Relaxed structures: NbSiC2

Biaxial strain was applied to NbSiC2 in the (11-20) plane. Positive strain is tensile. Indices refer to the conventional cell of the ordered crystal (P3m1). The atoms and the rest of the lattice relaxed, so that the only stress is the imposed one.

NbSiC2 (P3m1), -1.2% biaxial strain in the (11-20) plane, relaxed in PBE:
{"group": "Cm", "cell": {"a": 5.509, "b": 3.247, "c": 10.886, "beta": 90.0}, "sites": [["C", "2a", 0.1699, 0.5, 0.7482], ["C", "2a", 0.332, 0, 0.5225], ["C", "2a", 0.3338, 0, 0.9745], ["C", "2a", 0.4972, 0.5, 0.2497], ["Nb", "2a", 0.3337, 0, 0.3231], ["Nb", "2a", 0.4976, 0.5, 0.0593], ["Si", "2a", 0.1672, 0.5, 0.571], ["Si", "2a", 0.3352, 0, 0.7996]]}

NbSiC2 (P3m1), +1.2% biaxial strain in the (11-20) plane, relaxed in PBE:
{"group": "Cm", "cell": {"a": 5.642, "b": 3.195, "c": 11.151, "beta": 90.0}, "sites": [["C", "2a", 0.1658, 0.5, 0.4783], ["C", "2a", 0.1672, 0.5, 0.0258], ["C", "2a", 0.336, 0, 0.2519], ["C", "2a", 0.4974, 0.5, 0.7512], ["Nb", "2a", 0.1669, 0.5, 0.6767], ["Nb", "2a", 0.498, 0.5, 0.9404], ["Si", "2a", 0.1684, 0.5, 0.1994], ["Si", "2a", 0.3338, 0, 0.4281]]}

NbSiC2 (P3m1), +2.4% biaxial strain in the (11-20) plane, relaxed in PBE:
{"group": "Cm", "cell": {"a": 5.709, "b": 3.175, "c": 11.283, "beta": 90.0}, "sites": [["C", "2a", 0.1651, 0.5, 0.4787], ["C", "2a", 0.1677, 0.5, 0.0258], ["C", "2a", 0.338, 0, 0.2519], ["C", "2a", 0.4952, 0.5, 0.7515], ["Nb", "2a", 0.1671, 0.5, 0.6769], ["Nb", "2a", 0.4964, 0.5, 0.9403], ["Si", "2a", 0.1698, 0.5, 0.199], ["Si", "2a", 0.334, 0, 0.4279]]}

NbSiC2 (P3m1), +2.4% biaxial strain in the (11-20) plane, other dimensions held, relaxed in PBE:
{"group": "Cm", "cell": {"a": 5.709, "b": 3.219, "c": 11.283, "beta": 90.0}, "sites": [["C", "2a", 0.1657, 0.5, 0.4791], ["C", "2a", 0.1673, 0.5, 0.0248], ["C", "2a", 0.3362, 0, 0.2517], ["C", "2a", 0.4971, 0.5, 0.751], ["Nb", "2a", 0.167, 0.5, 0.6779], ["Nb", "2a", 0.4977, 0.5, 0.9403], ["Si", "2a", 0.1687, 0.5, 0.1988], ["Si", "2a", 0.3337, 0, 0.4283]]}
